Tetragonal Rh2Pd2SbAs from first principles

The starting structure is a calculated one from the Open Quantum Materials Database.

Method
The geometry is from r2SCAN (our DFT code, 500 eV cutoff) under symmetry constraints. Values from PBEsol (our DFT code) and the machine-learned potential MACE-MPA-0 follow a separate relaxation.

Computing times, on virtual CPUs of a shared AMD EPYC server
Method | k-points | One run
r2SCAN (our DFT code) | 10×10×6 | 88 s on 1 CPU
r2SCAN (VASP) | 10×10×6 | not given
PBEsol (our DFT code) | 10×10×6 | 55 s on 1 CPU
MS-B86bl (VASP) | 10×10×6 | not given
r2SCAN+SOC (our DFT code) | 10×10×6 | 1.8 min on 2 CPUs
HSE06 (our DFT code) | 8×8×5 | 75 s on 4 CPUs
MACE-MPA-0 | n/a | under 1 s on 1 CPU
One run is the wall time to compute the 6-atom cell from scratch, at fixed geometry with those k-points, plus any analysis of its bands, orbitals and charges, which differs between methods.

A machine-learned potential finds that this structure, once disturbed, distorts and gains at least 8 meV per atom. The density of states is a broadened average over interpolated bands, and can be 20% or more from the value at the Fermi level itself. The k-mesh alone can make changes of about 3% in the density of states, so its trend here is hardly resolved.

Structure
The crystal is tetragonal (P4mm). Its primitive cell in POSCAR format:
Rh2Pd2SbAs
1.0
2.7906 0 2.7906
2.7906 0 -2.7906
0 6.3896 0
As Rh Pd Sb
1 2 2 1
Direct
0.5 0.5 0.2248
0.5 0 0.0005
0 0.5 0.0005
0 0 0.3357
0.5 0.5 0.609
0 0 0.7331

Stability
At 0 K, PBEsol finds it unstable against strain.

Properties
Formation energy (eV/atom): r2SCAN gives −0.475, PBEsol gives −0.439, MACE-MPA-0 gives −0.420
Volume per atom (Å³): r2SCAN gives 16.59, PBEsol gives 16.20, MACE-MPA-0 gives 17.01
Density of states at E_F (states/eV per atom): r2SCAN gives 0.15, PBEsol gives 0.16
Highest phonon at Γ (cm⁻¹): PBEsol gives 272, MACE-MPA-0 gives 254

It has no band gap in r2SCAN, and the states at the Fermi level are mainly Rh d and Pd d. It has none in HSE06 either.